Relaxed structures: NaPt3B

One point defect at a time was put into NaPt3B: B vacancy; Na vacancy (14-fold site); B interstitial. The perfect cell has 30 atoms. Its lattice was held, and the atoms relaxed.

A neutral B interstitial in NaPt3B (P6/mmm), 30-atom cell, relaxed in r2SCAN (VASP):
{"group": "R32", "cell": {"a": 9.62, "c": 16.622}, "sites": [["B", "3a", 0, 0, 0], ["B", "3b", 0, 0, 0.5], ["B", "6c", 0, 0, 0.3277], ["B", "9d", 0, 0.6763, 0], ["Na", "9d", 0, 0.3306, 0], ["Na", "9e", 0, 0.3364, 0.5], ["Pt", "18f", 0.0004, 0.8311, 0.2481], ["Pt", "18f", 0.0013, 0.8325, 0.5827], ["Pt", "18f", 0.0024, 0.8363, 0.0868]]}

A neutral B interstitial in NaPt3B (P6/mmm), 30-atom cell, relaxed in PBEsol (GPAW):
{"group": "R32", "cell": {"a": 9.582, "c": 16.534}, "sites": [["B", "3a", 0, 0, 0], ["B", "3b", 0, 0, 0.5], ["B", "6c", 0, 0, 0.1717], ["B", "9e", 0, 0.6767, 0.5], ["Na", "9d", 0, 0.3349, 0], ["Na", "9e", 0, 0.3322, 0.5], ["Pt", "18f", 0.0002, 0.8312, 0.2521], ["Pt", "18f", 0.0011, 0.8319, 0.0826], ["Pt", "18f", 0.0018, 0.8362, 0.5871]]}
